Ca2HgSi (Fm-3m)

This crystal was derived from Sr2HgGe (Fm-3m) by replacing Sr by Ca, then replacing Ge by Si.

Structure relaxed by r2SCAN in our DFT code. Also run on that structure: RPA@r2SCAN (VASP). Relaxed separately: PBEsol (Quantum ESPRESSO) and the hybrid HISS+SOC (our DFT code).

Computing times, on virtual CPUs of a shared Intel Xeon server
Method | k-points | One run
r2SCAN (our DFT code) | 9×9×9 | 56 s on 1 CPU
r2SCAN (VASP) | 9×9×9 | not given
PBEsol (Quantum ESPRESSO) | 9×9×9 | not given
r2SCAN-L (VASP) | 9×9×9 | not given
TPSS (VASP) | 9×9×9 | not given
HSE06 (our DFT code) | 9×9×9 | 1.7 min on 6 CPUs
HISS+SOC (our DFT code) | 9×9×9 | 3 min on 16 CPUs
RPA@r2SCAN (VASP) | n/a | not given
One run is the wall time to compute the 4-atom cell from scratch, at fixed geometry with those k-points, plus any analysis of its bands, orbitals and charges, which differs between methods. The RPA's time for a cell covers about twenty starts of its program, on the primitive cell and several k-meshes, which count as one run.

The RPA's numerical error is about 5 meV per atom in a crystal with a clear gap and 15 in one without, or at times three times that, so it doesn't resolve smaller differences. HISS is a doubly range-separated hybrid on PBE, with exact exchange only at middle range.

The crystal is cubic (Fm-3m). Its primitive cell in JSON:
{"lattice_angstrom": [[3.6797, 0.0, 3.6797], [3.6797, 0.0, -3.6797], [-3.6797, 3.6797, 0.0]], "species": ["Si", "Ca", "Ca", "Hg"], "fractional": [[0.5, 0.5, 0.0], [0.75, 0.25, 0.5], [0.25, 0.75, 0.5], [0.0, 0.0, 0.0]]}

At 0 K, r2SCAN finds no imaginary vibration at the zone centre.

Property | Method and value
Formation energy (eV/atom) | r2SCAN gives −0.533, PBEsol gives −0.528, RPA@r2SCAN gives −0.442
Volume per atom (Å³) | r2SCAN gives 24.91, PBEsol gives 24.01, HISS+SOC gives 25.13
Bulk modulus (GPa) | HISS+SOC gives 44
Shear modulus (GPa) | HISS+SOC gives 33
Debye temperature from elasticity (K) | HISS+SOC gives 287
Highest TO phonon at Γ (cm⁻¹) | r2SCAN gives 186, PBEsol gives 191, HISS+SOC gives 189

It has no band gap in r2SCAN. Local-orbital LDA in the program SIESTA disagrees on the bulk modulus, giving 63 GPa.